Relaxed structures: Ir3B2

Films of Ir3B2 with (010) faces were cut to different thicknesses. Each has the bulk's composition, and bare surfaces. The in-plane lattice was held at the bulk's, and all atoms relaxed.

Ir3B2 (Fdd2), relaxed in r2SCAN+SOC:
{"group": "Fdd2", "cell": {"a": 10.103, "b": 12.069, "c": 3.894}, "sites": [["B", "16b", 0.0851, 0.3306, 0.4978], ["Ir", "8a", 0, 0, 0.0012], ["Ir", "16b", 0.006, 0.1674, 0.4953]]}

The (010) surface of Ir3B2 (Fdd2), 6.0 Å film, relaxed in r2SCAN:
10
Lattice="3.888 0 0 -1.944 5.0535 0 0 0 18.0045" pbc="T T F"
B 0.967 1.587 6.61
Ir -0.892 2.467 6.551
Ir 1.935 0.062 7.627
B -1.002 3.443 8.358
Ir 0.985 2.548 8.469
Ir 0.013 0.022 9.536
B 1.914 0.916 9.646
Ir -0.981 2.588 10.378
B 1.939 4.114 11.395
Ir 0.08 4.994 11.453

The (010) surface of Ir3B2 (Fdd2), 6.0 Å film, relaxed in PBEsol:
10
Lattice="3.8841 0 0 -1.942 5.0181 0 0 0 18.0045" pbc="T T F"
B 0.956 1.582 6.619
Ir -0.901 2.468 6.588
Ir 1.945 0.052 7.591
B -0.992 3.406 8.402
Ir 0.984 2.528 8.502
Ir 0.012 0.019 9.502
B 1.921 0.897 9.603
Ir -0.968 2.561 10.414
B 1.927 4.091 11.385
Ir 0.07 4.977 11.416

The (010) surface of Ir3B2 (Fdd2), 6.0 Å film, relaxed in r2SCAN+SOC:
10
Lattice="3.8947 0 0 -1.9473 5.0513 0 0 0 18.0045" pbc="T T F"
B 0.964 1.594 6.608
Ir -0.897 2.474 6.57
Ir 1.935 0.059 7.602
B -0.995 3.434 8.383
Ir 0.989 2.542 8.487
Ir 0.015 0.016 9.517
B 1.926 0.908 9.622
Ir -0.986 2.584 10.403
B 1.938 4.119 11.396
Ir 0.077 5 11.435

The (010) surface of Ir3B2 (Fdd2), 9.0 Å film, relaxed in r2SCAN:
15
Lattice="3.888 0 0 -1.944 5.0535 0 0 0 21.0131" pbc="T T F"
B 0.991 1.64 6.59
Ir -0.871 2.52 6.576
Ir 1.879 0.058 7.562
B -0.951 3.404 8.416
Ir 1.009 2.519 8.516
B 1.912 0.879 9.534
Ir 1.926 5.001 9.534
Ir -0.951 2.527 10.507
Ir 1.926 0.053 11.479
B 1.912 4.175 11.479
Ir 1.009 2.535 12.497
B 2.937 1.65 12.597
Ir 1.879 4.996 13.451
Ir -0.871 2.533 14.437
B 0.991 3.414 14.423

The (010) surface of Ir3B2 (Fdd2), 9.0 Å film, relaxed in PBEsol:
15
Lattice="3.8841 0 0 -1.942 5.0181 0 0 0 21.0131" pbc="T T F"
B 0.954 1.596 6.613
Ir -0.903 2.492 6.604
Ir 1.917 0.042 7.552
B -0.964 3.375 8.435
Ir 0.989 2.489 8.536
B 1.944 0.858 9.522
Ir 1.953 4.97 9.531
Ir -0.953 2.509 10.507
Ir 1.953 0.048 11.482
B 1.944 4.16 11.492
Ir 0.989 2.529 12.477
B 2.92 1.644 12.578
Ir 1.917 4.976 13.461
Ir -0.903 2.526 14.409
B 0.954 3.422 14.4

The (010) surface of Ir3B2 (Fdd2), 9.0 Å film, relaxed in r2SCAN+SOC:
15
Lattice="3.8947 0 0 -1.9473 5.0513 0 0 0 21.0131" pbc="T T F"
B 0.99 1.649 6.582
Ir -0.877 2.521 6.586
Ir 1.878 0.067 7.557
B -0.946 3.406 8.426
Ir 1.016 2.524 8.519
B 1.914 0.877 9.53
Ir 1.925 5.003 9.535
Ir -0.945 2.526 10.507
Ir 1.925 0.048 11.478
B 1.914 4.174 11.483
Ir 1.016 2.527 12.494
B 2.949 1.645 12.587
Ir 1.878 4.984 13.456
Ir -0.877 2.53 14.427
B 0.99 3.402 14.431

The (010) surface of Ir3B2 (Fdd2), 12.0 Å film, relaxed in r2SCAN:
20
Lattice="3.888 0 0 -1.944 5.0535 0 0 0 24.0217" pbc="T T F"
B 0.958 1.606 6.601
Ir -0.899 2.503 6.563
Ir 1.905 0.044 7.556
B -0.98 3.407 8.384
Ir 0.988 2.504 8.511
B 1.949 0.871 9.521
Ir -1.922 5.008 9.537
Ir -0.969 2.528 10.494
Ir 1.966 0.07 11.506
B 1.963 4.2 11.488
B 2.935 1.673 12.534
Ir 0.994 2.596 12.516
Ir 0.003 0.001 13.528
Ir -0.95 2.481 14.485
B 0.977 3.398 14.501
Ir 0.016 5.031 15.511
B -0.008 0.88 15.638
Ir 0.933 2.571 16.466
B -0.014 4.133 17.421
Ir -1.871 5.03 17.459

The (010) surface of Ir3B2 (Fdd2), 12.0 Å film, relaxed in PBEsol:
20
Lattice="3.8841 0 0 -1.942 5.0181 0 0 0 24.0217" pbc="T T F"
B 0.934 1.586 6.625
Ir -0.92 2.493 6.601
Ir 1.925 0.041 7.551
B -0.98 3.384 8.419
Ir 0.979 2.489 8.539
B 1.959 0.859 9.519
Ir -1.916 4.982 9.536
Ir -0.959 2.512 10.505
Ir 1.965 0.063 11.507
B 1.965 4.172 11.489
B 2.936 1.663 12.533
Ir 0.994 2.572 12.515
Ir 0.012 0.003 13.517
Ir -0.945 2.473 14.486
B 0.988 3.368 14.502
Ir 0.008 4.998 15.483
B -0.009 0.875 15.602
Ir 0.954 2.55 16.471
B -0.037 4.095 17.396
Ir -1.891 5.002 17.421

The (010) surface of Ir3B2 (Fdd2), 12.0 Å film, relaxed in r2SCAN+SOC:
20
Lattice="3.8947 0 0 -1.9473 5.0513 0 0 0 24.0217" pbc="T T F"
B 0.961 1.611 6.597
Ir -0.901 2.501 6.577
Ir 1.906 0.048 7.552
B -0.972 3.405 8.4
Ir 0.994 2.507 8.517
B 1.95 0.868 9.519
Ir -1.93 5.007 9.536
Ir -0.97 2.526 10.499
Ir 1.966 0.064 11.503
B 1.964 4.195 11.488
B 2.937 1.67 12.533
Ir 0.993 2.589 12.519
Ir 0.004 0 13.523
Ir -0.957 2.481 14.486
B 0.976 3.393 14.502
Ir 0.02 5.032 15.505
B 0.001 0.879 15.621
Ir 0.932 2.573 16.47
B -0.013 4.137 17.425
Ir -1.875 5.027 17.445
